Monoclinic Ba3In2As2P2 from first principles

This crystal was built from Ba3In2P4 (C2/c) by replacing 50% of the P by As in an ordered pattern.

Method
We optimised the atoms and lattice with plane-wave r2SCAN in our DFT code, keeping the symmetry. We then ran the hybrid HSE06 (our DFT code) on the result. For comparison we relaxed it with PBEsol (our DFT code).

Computing times, on virtual CPUs of a shared AMD EPYC server
Method | k-points | One run
r2SCAN (our DFT code) | 3×3×3 | 1.8 min on 2 CPUs
PBEsol (our DFT code) | 3×3×3 | 96 s on 1 CPU
HLE17 (VASP) | 3×3×3 | not given
r2SCAN+D4 (our DFT code) | 3×3×3 | 55 s on 2 CPUs
HSE06 (our DFT code) | 2×2×2 | 66 s on 2 CPUs
DD-r2SCANH (our DFT code) | 2×2×2 | 97 s on 2 CPUs
One run is the wall time to compute the 18-atom cell from scratch, at fixed geometry with those k-points, plus any analysis of its bands, orbitals and charges, which differs between methods. One run of DD-r2SCANH (our DFT code) leaves out the run for its permittivity.

The formation energy's elemental references include orthorhombic P.

Properties
Band gap (eV): r2SCAN gives 1.36, HSE06 gives 1.60, PBEsol gives 0.95
Formation energy (eV/atom): r2SCAN gives −1.051, PBEsol gives −0.843
Volume per atom (Å³): r2SCAN gives 31.55, PBEsol gives 30.33
Mean static permittivity: r2SCAN gives 19.5

In r2SCAN the gap is direct; the valence edge is mainly As p and P p.

Stability
At 0 K, r2SCAN finds no imaginary vibration at the zone centre. Its r2SCAN energy of mixing from Ba3In2P4 and Ba3In2As4 in the C2/c structure is +4 meV/atom.

Structure
data_Ba3In2As2P2
_symmetry_space_group_name_H-M 'C2'
_symmetry_Int_Tables_number 5
_cell_length_a 14.237
_cell_length_b 11.054
_cell_length_c 7.217
_cell_angle_alpha 90
_cell_angle_beta 90.2
_cell_angle_gamma 90
loop_
_atom_site_label
_atom_site_fract_x
_atom_site_fract_y
_atom_site_fract_z
As1 0.1143 0.3267 0.7731
P1 0.1173 0.6757 0.2799
P2 0.1575 0.0849 0.3179
As2 0.3426 0.4137 0.1812
In1 0.2055 0.1226 0.6585
In2 0.2017 0.8774 0.1731
Ba1 0 0.0991 0
Ba2 0 0.9011 0.5
Ba3 0.1229 0.3705 0.2926
Ba4 0.3752 0.1284 0.2025